Relaxed structures: HfZrSnSe6

In HfZrSnSe6, every Hf atom was replaced by Ti, V, Nb or Mo. Each began in the structure of HfZrSnSe6, and the atoms and the lattice relaxed within its symmetry.

HfZrSnSe6 (R3), relaxed in r2SCAN+rVV10 (our DFT code):
{"group": "R3", "cell": {"a": 6.578, "c": 18.763}, "sites": [["Hf", "3a", 0, 0, 0.9997], ["Se", "9b", 0.0012, 0.6718, 0.0838], ["Se", "9b", 0.0017, 0.3308, 0.9162], ["Sn", "3a", 0, 0, 0.6667], ["Zr", "3a", 0, 0, 0.3336]]}

HfZrSnSe6 (R3), relaxed in BEEF-vdW (VASP):
{"group": "R3", "cell": {"a": 6.657, "c": 20.249}, "sites": [["Hf", "3a", 0, 0, 0.0001], ["Se", "9b", 0.0076, 0.3365, 0.7453], ["Se", "9b", 0.0079, 0.6712, 0.588], ["Sn", "3a", 0, 0, 0.3333], ["Zr", "3a", 0, 0, 0.6667]]}

TiZrSnSe6 (R3), relaxed in rVV10 (our DFT code):
{"group": "R3", "cell": {"a": 6.599, "c": 18.193}, "sites": [["Se", "9b", 0.0071, 0.3195, 0.9133], ["Se", "9b", 0.0077, 0.6884, 0.0867], ["Sn", "3a", 0, 0, 0.6667], ["Ti", "3a", 0, 0, 0], ["Zr", "3a", 0, 0, 0.3333]]}

TiZrSnSe6 (R3), relaxed in BEEF-vdW (VASP):
{"group": "R3", "cell": {"a": 6.554, "c": 20.086}, "sites": [["Se", "9b", 0.0042, 0.3196, 0.9216], ["Se", "9b", 0.005, 0.6864, 0.0784], ["Sn", "3a", 0, 0, 0.6673], ["Ti", "3a", 0, 0, 0.9991], ["Zr", "3a", 0, 0, 0.3336]]}

VZrSnSe6 (R3), relaxed in rVV10 (our DFT code):
{"group": "R3", "cell": {"a": 6.621, "c": 17.858}, "sites": [["Se", "9b", 0.0107, 0.3068, 0.9134], ["Se", "9b", 0.0148, 0.6964, 0.0864], ["Sn", "3a", 0, 0, 0.661], ["V", "3a", 0, 0, 0.0142], ["Zr", "3a", 0, 0, 0.3253]]}

VZrSnSe6 (R3), relaxed in BEEF-vdW (VASP):
{"group": "R3", "cell": {"a": 6.587, "c": 19.293}, "sites": [["Se", "9b", 0.0094, 0.3053, 0.9204], ["Se", "9b", 0.0105, 0.6912, 0.0795], ["Sn", "3a", 0, 0, 0.6611], ["V", "3a", 0, 0, 0.0141], ["Zr", "3a", 0, 0, 0.3252]]}

NbZrSnSe6 (R3), relaxed in rVV10 (our DFT code):
{"group": "R3", "cell": {"a": 6.701, "c": 18.154}, "sites": [["Nb", "3a", 0, 0, 0.9882], ["Se", "9b", 0.0189, 0.6807, 0.5795], ["Se", "9b", 0.0316, 0.3492, 0.7537], ["Sn", "3a", 0, 0, 0.3401], ["Zr", "3a", 0, 0, 0.6721]]}

NbZrSnSe6 (R3), relaxed in BEEF-vdW (VASP):
{"group": "R3", "cell": {"a": 6.68, "c": 19.724}, "sites": [["Nb", "3a", 0, 0, 0.0133], ["Se", "9b", 0.0035, 0.6555, 0.7461], ["Se", "9b", 0.0146, 0.315, 0.9207], ["Sn", "3a", 0, 0, 0.6595], ["Zr", "3a", 0, 0, 0.3267]]}

MoZrSnSe6 (R3), unstable to distortion according to a learned potential, relaxed in rVV10 (our DFT code):
{"group": "R3", "cell": {"a": 6.727, "c": 17.654}, "sites": [["Mo", "3a", 0, 0, 0.0122], ["Se", "9b", 0.0259, 0.3457, 0.7542], ["Se", "9b", 0.0382, 0.6853, 0.5794], ["Sn", "3a", 0, 0, 0.3263], ["Zr", "3a", 0, 0, 0.6606]]}

MoZrSnSe6 (R3), unstable to distortion according to a learned potential, relaxed in BEEF-vdW (VASP):
{"group": "R3", "cell": {"a": 6.7, "c": 18.933}, "sites": [["Mo", "3a", 0, 0, 0.0139], ["Se", "9b", 0.0227, 0.3437, 0.7477], ["Se", "9b", 0.0389, 0.6826, 0.586], ["Sn", "3a", 0, 0, 0.3263], ["Zr", "3a", 0, 0, 0.6586]]}

TiZrSnSe6 (R3), held on the lattice of HfZrSnSe6, relaxed in r2SCAN+rVV10 (our DFT code):
{"group": "R3", "cell": {"a": 6.578, "c": 18.758}, "sites": [["Se", "9b", 0.0003, 0.319, 0.9184], ["Se", "9b", 0.001, 0.6825, 0.0816], ["Sn", "3a", 0, 0, 0.667], ["Ti", "3a", 0, 0, 0.9997], ["Zr", "3a", 0, 0, 0.3333]]}

TiZrSnSe6 (R3), held on the lattice of HfZrSnSe6, relaxed in rVV10 (our DFT code):
{"group": "R3", "cell": {"a": 6.697, "c": 18.45}, "sites": [["Se", "9b", 0.0072, 0.3198, 0.9155], ["Se", "9b", 0.0073, 0.688, 0.0845], ["Sn", "3a", 0, 0, 0.6666], ["Ti", "3a", 0, 0, 0.9999], ["Zr", "3a", 0, 0, 0.3335]]}

TiZrSnSe6 (R3), held on the lattice of HfZrSnSe6, relaxed in BEEF-vdW (VASP):
{"group": "R3", "cell": {"a": 6.656, "c": 20.244}, "sites": [["Se", "9b", 0.0141, 0.3433, 0.7432], ["Se", "9b", 0.022, 0.6704, 0.59], ["Sn", "3a", 0, 0, 0.3308], ["Ti", "3a", 0, 0, 0.0071], ["Zr", "3a", 0, 0, 0.6623]]}
